Computed properties of FeNi3S8 (R-3)

FeNi3S8 was derived from FeCo3S8 (R-3) by replacing Co by Ni.

The geometry is from PBEsol (VASP, 500 eV cutoff) under symmetry constraints. Values from the machine-learned potential MACE-MPA-0 follow a separate relaxation.

Computing times, on virtual CPUs of a shared server
Method | k-points | One run
PBEsol (VASP) | 6×6×6 | not given
r2SCAN (Quantum ESPRESSO) | 6×6×6 | 12 min on 12 CPUs
MACE-MPA-0 | n/a | under 1 s on 1 CPU
One run is the wall time to compute the 12-atom cell from scratch, at fixed geometry with those k-points, plus any analysis of its bands, orbitals and charges, which differs between methods.

The properties listed below are for a state with no moment on Fe or Ni. The formation energy's elemental references include the S8 molecule. The density of states is a broadened average over interpolated bands, and can be 20% or more from the value at the Fermi level itself.

data_FeNi3S8
_symmetry_space_group_name_H-M 'R-3'
_symmetry_Int_Tables_number 148
_cell_length_a 7.738
_cell_length_b 7.738
_cell_length_c 9.484
_cell_angle_alpha 90
_cell_angle_beta 90
_cell_angle_gamma 120
loop_
_atom_site_label
_atom_site_fract_x
_atom_site_fract_y
_atom_site_fract_z
S1 0.2522 0.0173 0.1267
S2 0 0 0.3913
Fe1 0 0 0
Ni1 0 0.5 0

Property | Method and value
Formation energy (eV/atom) | PBEsol gives −0.446, MACE-MPA-0 gives −0.306
Volume per atom (Å³) | PBEsol gives 13.66, MACE-MPA-0 gives 14.17
Bulk modulus (GPa) | MACE-MPA-0 gives 114
Density of states within 0.4 eV of E_F (states/eV per atom) | PBEsol gives 0.69

It has no band gap in PBEsol, and the states at the Fermi level are mainly Ni d and S p. Local-orbital PBEsol in the program SIESTA disagrees on the formation energy, giving −0.598 eV/atom.

At 0 K, MACE-MPA-0 finds no imaginary vibration at the zone centre.